Relaxed structures: TaPtSe4

In TaPtSe4, one Pt atom in 4 was replaced by Cr, Fe or In. All runs used one cell of 24 atoms, in which the atoms and the lattice relaxed.

TaPtSe4 (P-3m1), relaxed in rev-vdW-DF2 (VASP):
{"group": "P-3m1", "cell": {"a": 3.614, "c": 11.767}, "sites": [["Pt", "1b", 0, 0, 0.5], ["Se", "2d", "1/3", "2/3", 0.3821], ["Se", "2d", "1/3", "2/3", 0.8637], ["Ta", "1a", 0, 0, 0]]}

Cr substituting for Pt in TaPtSe4 (P-3m1), 1 in 4, spin-polarized, relaxed in rev-vdW-DF2 (VASP):
{"group": "P-3m1", "cell": {"a": 7.147, "c": 11.832}, "sites": [["Cr", "1b", 0, 0, 0.5], ["Pt", "3f", 0, 0.5, 0.5], ["Se", "2d", "1/3", "2/3", 0.3818], ["Se", "2d", "1/3", "2/3", 0.8635], ["Se", "6i", 0.1651, 0.3303, 0.6209], ["Se", "6i", 0.1666, 0.3331, 0.1375], ["Ta", "1a", 0, 0, 0], ["Ta", "3e", 0, 0.5, 0]]}

Fe substituting for Pt in TaPtSe4 (P-3m1), 1 in 4, spin-polarized, relaxed in rev-vdW-DF2 (VASP):
{"group": "P-3m1", "cell": {"a": 7.156, "c": 11.712}, "sites": [["Fe", "1b", 0, 0, 0.5], ["Pt", "3f", 0, 0.5, 0.5], ["Se", "2d", "1/3", "2/3", 0.3804], ["Se", "2d", "1/3", "2/3", 0.8616], ["Se", "6i", 0.1596, 0.3191, 0.6161], ["Se", "6i", 0.1666, 0.3331, 0.1384], ["Ta", "1a", 0, 0, 0], ["Ta", "3e", 0, 0.5, 0]]}

In substituting for Pt in TaPtSe4 (P-3m1), 1 in 4, relaxed in rev-vdW-DF2 (VASP):
{"group": "P-3m1", "cell": {"a": 7.247, "c": 11.892}, "sites": [["In", "1b", 0, 0, 0.5], ["Pt", "3f", 0, 0.5, 0.5], ["Se", "2d", "1/3", "2/3", 0.3846], ["Se", "2d", "1/3", "2/3", 0.8669], ["Se", "6i", 0.1665, 0.3329, 0.1353], ["Se", "6i", 0.1773, 0.3546, 0.6252], ["Ta", "1a", 0, 0, 0], ["Ta", "3e", 0, 0.5, 0]]}
